Crystal record: Fe3Ni4 (C2/m)

The starting structure is that of Ni (Fm-3m), with 3/7 of the Ni replaced by Fe in one ordered arrangement.

Method
The DFT code relaxed the cell in PBE, with the DFT code's soft PAW datasets, plane waves to 420 eV, Gaussian smearing of 0.1 eV. A copy was also relaxed with the machine-learned potential SevenNet-0.

Computing times, on virtual CPUs of a shared Intel Xeon (Granite Rapids) server
Method | k-points | One run
PBE | 13×13×6 | 77 s on 16 CPUs
SevenNet-0 | n/a | under 1 s on 1 CPU
One run is the wall time to compute the 7-atom cell from scratch, at fixed geometry with those k-points, plus any analysis of its bands, orbitals and charges, which differs between methods.

The density of states is a broadened average over interpolated bands, and can be 20% or more from the value at the Fermi level itself. Bulk Fe3Ni4 was computed with parallel spins. At its relaxed geometry under PBE, the lower of two antiparallel starts ends about 50 meV per magnetic atom higher, and no other order was tried.

Structure
The crystal is monoclinic (C2/m). Its primitive cell in extended XYZ format, in Å:
7
Lattice="0 -2.5268 0 -5.3961 1.2634 -0.0588 2.2108 0 -5.7772" pbc="T T T"
Fe -2.241 -1.263 -2.048
Fe -0.945 0 -3.788
Fe 1.105 -1.263 -2.889
Ni -2.921 -1.263 -4.608
Ni -3.686 0 -0.47
Ni 0.501 -1.263 -5.366
Ni -0.264 0 -1.228

Properties
Formation energy (eV/atom): PBE gives −0.016, SevenNet-0 gives −0.005
Spin moment per atom (μB): PBE gives 1.49
Volume per atom (Å³): PBE gives 11.30, SevenNet-0 gives 11.02
Bulk modulus (GPa): SevenNet-0 gives 79
Density of states at E_F (states/eV per atom): PBE gives 0.96

It has no band gap in PBE, and the states at the Fermi level are mainly Ni d and Fe d. The force field EAM disagrees on the bulk modulus, giving 225 GPa.

Stability
At 0 K, SevenNet-0 finds no imaginary vibration in a supercell of 28 atoms.